Relaxed structures: BaRhIrSn2

Films of BaRhIrSn2 with (100) faces were cut to different thicknesses. Each has the bulk's composition, and bare surfaces. The in-plane lattice was held at the bulk's, and all atoms relaxed.

BaRhIrSn2 (I-4m2), relaxed in r2SCAN+SOC:
{"group": "I-4m2", "cell": {"a": 4.49, "c": 11.997}, "sites": [["Ba", "2a", 0, 0, 0], ["Ir", "2c", 0, 0.5, 0.25], ["Rh", "2d", 0, 0.5, 0.75], ["Sn", "4e", 0, 0, 0.362]]}

The (100) surface of BaRhIrSn2 (I-4m2), 4.4 Å film, relaxed in r2SCAN:
10
Lattice="4.4861 0 0 0 12.025 0 0 0 15.2216" pbc="T T F"
Sn 2.243 10.432 5.852
Sn 2.243 1.798 6.261
Rh 0 9.24 6.652
Ba 2.243 5.777 6.769
Ir 0 2.815 7.278
Ir 2.243 8.827 7.943
Ba 0 11.79 8.453
Rh 2.243 3.228 8.57
Sn 0 7.811 8.961
Sn 0 4.42 9.37

The (100) surface of BaRhIrSn2 (I-4m2), 4.4 Å film, relaxed in PBEsol:
10
Lattice="4.4461 0 0 0 11.8133 0 0 0 15.2216" pbc="T T F"
Sn 2.223 10.349 5.888
Sn 2.223 1.678 6.315
Ba 2.223 5.64 6.728
Rh 0 9.116 6.656
Ir 0 2.75 7.293
Ir 2.223 8.657 7.928
Ba 0 11.546 8.494
Rh 2.223 3.209 8.566
Sn 0 7.584 8.906
Sn 0 4.443 9.334

The (100) surface of BaRhIrSn2 (I-4m2), 4.4 Å film, relaxed in r2SCAN+SOC:
10
Lattice="4.4897 0 0 0 11.9965 0 0 0 15.2216" pbc="T T F"
Sn 2.245 10.434 5.864
Sn 2.245 1.775 6.278
Rh 0 9.225 6.648
Ba 2.245 5.748 6.744
Ir 0 2.81 7.281
Ir 2.245 8.808 7.94
Ba 0 11.746 8.477
Rh 2.245 3.227 8.573
Sn 0 7.773 8.944
Sn 0 4.435 9.357

The (100) surface of BaRhIrSn2 (I-4m2), 6.7 Å film, relaxed in r2SCAN:
15
Lattice="4.4861 0 0 0 12.025 0 0 0 17.4432" pbc="T T F"
Sn 2.243 1.856 6.278
Ba 2.243 5.639 6.251
Sn 2.243 10.287 6.401
Ir 0 2.939 6.829
Rh 0 9.189 6.852
Ba 0 0.095 8.722
Rh 2.243 3.202 8.722
Sn 0 4.615 8.722
Sn 0 7.494 8.722
Ir 2.243 8.95 8.722
Ir 0 2.939 10.615
Rh 0 9.189 10.591
Sn 2.243 10.287 11.043
Sn 2.243 1.856 11.165
Ba 2.243 5.639 11.193

The (100) surface of BaRhIrSn2 (I-4m2), 6.7 Å film, relaxed in PBEsol:
15
Lattice="4.4461 0 0 0 11.8133 0 0 0 17.4432" pbc="T T F"
Ba 2.223 5.267 6.2
Sn 2.223 1.691 6.328
Sn 2.223 10.266 6.366
Ir 0 2.847 6.903
Rh 0 9.171 6.88
Ba 0 0.047 8.722
Rh 2.223 3.132 8.722
Sn 0 4.62 8.722
Sn 0 7.45 8.722
Ir 2.223 8.961 8.722
Ir 0 2.847 10.54
Rh 0 9.171 10.563
Sn 2.223 1.691 11.115
Sn 2.223 10.266 11.077
Ba 2.223 5.267 11.243

The (100) surface of BaRhIrSn2 (I-4m2), 6.7 Å film, relaxed in r2SCAN+SOC:
15
Lattice="4.4897 0 0 0 11.9965 0 0 0 17.4432" pbc="T T F"
Sn 2.245 1.844 6.272
Ba 2.245 5.655 6.262
Sn 2.245 10.264 6.393
Ir 0 2.92 6.831
Rh 0 9.169 6.858
Ba 0 0.092 8.722
Rh 2.245 3.183 8.722
Sn 0 4.598 8.722
Sn 0 7.469 8.722
Ir 2.245 8.929 8.722
Ir 0 2.92 10.612
Rh 0 9.169 10.585
Sn 2.245 10.264 11.05
Sn 2.245 1.844 11.171
Ba 2.245 5.655 11.181

The (100) surface of BaRhIrSn2 (I-4m2), 8.9 Å film, relaxed in r2SCAN:
20
Lattice="4.4861 0 0 0 12.025 0 0 0 19.6647" pbc="T T F"
Sn 2.243 2.294 6.089
Sn 2.243 9.734 6.104
Ba 2.243 5.94 6.39
Ir 0 3.234 6.887
Rh 0 8.821 6.865
Ba 0 0.049 8.015
Ir 2.243 8.825 8.623
Rh 2.243 3.191 8.673
Sn 0 4.522 9.112
Sn 0 7.503 9.065
Sn 2.243 1.49 10.6
Sn 2.243 10.534 10.553
Ir 0 2.812 11.041
Rh 0 9.204 10.992
Ba 2.243 6.061 11.65
Rh 2.243 2.808 12.8
Ir 2.243 9.247 12.777
Ba 0 11.953 13.275
Sn 0 3.722 13.56
Sn 0 8.307 13.575

The (100) surface of BaRhIrSn2 (I-4m2), 8.9 Å film, relaxed in PBEsol:
20
Lattice="4.4461 0 0 0 11.8133 0 0 0 19.6647" pbc="T T F"
Sn 2.223 2.139 6.089
Sn 2.223 9.684 6.09
Ba 2.223 5.817 6.439
Ir 0 3.125 6.898
Rh 0 8.724 6.871
Ba 0 0.045 8.086
Rh 2.223 3.105 8.646
Ir 2.223 8.706 8.584
Sn 0 7.372 9.048
Sn 0 4.443 9.103
Sn 2.223 1.465 10.617
Sn 2.223 10.35 10.561
Rh 0 9.012 11.019
Ir 0 2.799 11.08
Ba 2.223 5.951 11.579
Rh 2.223 2.818 12.794
Ir 2.223 9.032 12.767
Ba 0 11.724 13.226
Sn 0 3.778 13.575
Sn 0 8.045 13.576

The (100) surface of BaRhIrSn2 (I-4m2), 8.9 Å film, relaxed in r2SCAN+SOC:
20
Lattice="4.4897 0 0 0 11.9965 0 0 0 19.6647" pbc="T T F"
Sn 2.245 2.283 6.074
Sn 2.245 9.719 6.091
Ba 2.245 5.934 6.391
Ir 0 3.21 6.89
Rh 0 8.808 6.862
Ba 0 0.041 8.018
Ir 2.245 8.812 8.613
Rh 2.245 3.177 8.659
Sn 0 4.511 9.108
Sn 0 7.489 9.062
Sn 2.245 1.491 10.603
Sn 2.245 10.509 10.557
Rh 0 9.176 11.006
Ir 0 2.814 11.052
Ba 2.245 6.04 11.647
Rh 2.245 2.81 12.803
Ir 2.245 9.208 12.775
Ba 0 11.932 13.274
Sn 0 3.72 13.573
Sn 0 8.281 13.59
